Relaxed structures: HfMoN

In HfMoN, every Mo atom was replaced by Ti or Ru. Each began in the structure of HfMoN, and the atoms and the lattice relaxed within its symmetry.

HfMoN (P4/nmm), relaxed in WC (Quantum ESPRESSO):
{"group": "P4/nmm", "origin": 2, "cell": {"a": 3.169, "c": 7.735}, "sites": [["Hf", "2c", 0.25, 0.25, 0.8437], ["Mo", "2c", 0.25, 0.25, 0.4143], ["N", "2c", 0.25, 0.25, 0.1317]]}

HfMoN (P4/nmm), relaxed in OFR2 (VASP):
{"group": "P4/nmm", "origin": 2, "cell": {"a": 3.165, "c": 7.757}, "sites": [["Hf", "2c", 0.25, 0.25, 0.8429], ["Mo", "2c", 0.25, 0.25, 0.4143], ["N", "2c", 0.25, 0.25, 0.13]]}

HfMoN (P4/nmm), relaxed in LAK (VASP):
{"group": "P4/nmm", "origin": 2, "cell": {"a": 3.198, "c": 7.911}, "sites": [["Hf", "2c", 0.25, 0.25, 0.8417], ["Mo", "2c", 0.25, 0.25, 0.414], ["N", "2c", 0.25, 0.25, 0.1274]]}

HfTiN (P4/nmm), relaxed in WC (Quantum ESPRESSO):
{"group": "P4/nmm", "origin": 2, "cell": {"a": 3.189, "c": 7.939}, "sites": [["Hf", "2c", 0.25, 0.25, 0.8623], ["N", "2c", 0.25, 0.25, 0.141], ["Ti", "2c", 0.25, 0.25, 0.4022]]}

HfTiN (P4/nmm), relaxed in OFR2 (VASP):
{"group": "P4/nmm", "origin": 2, "cell": {"a": 3.188, "c": 7.951}, "sites": [["Hf", "2c", 0.25, 0.25, 0.8626], ["N", "2c", 0.25, 0.25, 0.1398], ["Ti", "2c", 0.25, 0.25, 0.4014]]}

HfTiN (P4/nmm), relaxed in LAK (VASP):
{"group": "P4/nmm", "origin": 2, "cell": {"a": 3.231, "c": 8.012}, "sites": [["Hf", "2c", 0.25, 0.25, 0.8598], ["N", "2c", 0.25, 0.25, 0.1362], ["Ti", "2c", 0.25, 0.25, 0.4026]]}

HfRuN (P4/nmm), relaxed in PBEsol (our DFT code):
{"group": "P4/nmm", "origin": 2, "cell": {"a": 3.096, "c": 7.725}, "sites": [["Hf", "2c", 0.25, 0.25, 0.839], ["N", "2c", 0.25, 0.25, 0.13], ["Ru", "2c", 0.25, 0.25, 0.3989]]}

HfRuN (P4/nmm), relaxed in WC (Quantum ESPRESSO):
{"group": "P4/nmm", "origin": 2, "cell": {"a": 3.1, "c": 7.738}, "sites": [["Hf", "2c", 0.25, 0.25, 0.839], ["N", "2c", 0.25, 0.25, 0.1295], ["Ru", "2c", 0.25, 0.25, 0.3989]]}

HfRuN (P4/nmm), relaxed in OFR2 (VASP):
{"group": "P4/nmm", "origin": 2, "cell": {"a": 3.093, "c": 7.757}, "sites": [["Hf", "2c", 0.25, 0.25, 0.8379], ["N", "2c", 0.25, 0.25, 0.1282], ["Ru", "2c", 0.25, 0.25, 0.3985]]}

HfRuN (P4/nmm), relaxed in LAK (VASP):
{"group": "P4/nmm", "origin": 2, "cell": {"a": 3.127, "c": 7.914}, "sites": [["Hf", "2c", 0.25, 0.25, 0.8361], ["N", "2c", 0.25, 0.25, 0.1257], ["Ru", "2c", 0.25, 0.25, 0.3968]]}

HfRuN (P4/nmm), relaxed in HSE06 (our DFT code):
{"group": "P4/nmm", "origin": 2, "cell": {"a": 3.104, "c": 7.763}, "sites": [["Hf", "2c", 0.25, 0.25, 0.8354], ["N", "2c", 0.25, 0.25, 0.1282], ["Ru", "2c", 0.25, 0.25, 0.3981]]}
